ScBiO4 (C2/c)

ScBiO4 was derived from YBiO4 (C2/c) by replacing Y by Sc.

Method
We optimised the atoms and lattice with plane-wave r2SCAN in our DFT code, keeping the symmetry. For comparison we relaxed it with the hybrid HSE06 (our DFT code), PBEsol (our DFT code) and the machine-learned potential PET-OMat-S.

Computing times, on virtual CPUs of a shared AMD EPYC server
Method | k-points | One run
r2SCAN (our DFT code) | 7×7×8 | 2.1 min on 1 CPU
PBEsol (our DFT code) | 7×7×8 | 79 s on 1 CPU
mBEEF (VASP) | 7×7×8 | not given
r2SCAN+rVV10 (our DFT code) | 7×7×8 | 69 s on 1 CPU
M08-SO (VASP) | 4×4×5 | not given
HSE06 (our DFT code) | 7×7×8 | 54 s on 8 CPUs
PET-OMat-S | n/a | under 1 s on 1 CPU
One run is the wall time to compute the 12-atom cell from scratch, at fixed geometry with those k-points, plus any analysis of its bands, orbitals and charges, which differs between methods.

Spin-orbit coupling is left out of the properties listed below, though the crystal holds Bi.

Structure
Monoclinic, C2/c (No. 15), with a = 7.046 Å, b = 10.846 Å, c = 5.095 Å, β = 132.4°
O 8f (0.193, 0.2819, 0.180), 8f (0.249, 0.0330, 0.231)
Sc 4e (0, 0.1416, 3/4)
Bi 4e (0, 0.3956, 1/4)

Sc has 8 O at 2.11 to 2.63 Å; Bi has 6 O at 2.04 to 2.26 Å.

Properties
Band gap (eV): r2SCAN gives 1.30, HSE06 gives 2.54, PBEsol gives 0.78
Formation energy (eV/atom): r2SCAN gives −2.096, HSE06 gives −1.920, PBEsol gives −1.987
Volume per atom (Å³): r2SCAN gives 11.98, HSE06 gives 11.94, PBEsol gives 11.83, PET-OMat-S gives 12.49
Bulk modulus (GPa): PBEsol gives 131, PET-OMat-S gives 108
Harmonic-mean electron mass (m_e): r2SCAN gives 0.387, HSE06 gives 0.406, PBEsol gives 0.344
Harmonic-mean hole mass (m_e): r2SCAN gives 3.23, PBEsol gives 2.49
Shear modulus (GPa): PBEsol gives 53, PET-OMat-S gives 49

In r2SCAN the gap is indirect; the valence edge is mainly O p; the conduction edge is mainly O p and Bi s. M08-SO typically makes a semiconductor's gap 1.7 eV too wide. The hybrid M08-SO in the program VASP disagrees on the band gap, giving 5.14 eV.

Stability
At 0 K, r2SCAN finds no imaginary vibration at the zone centre.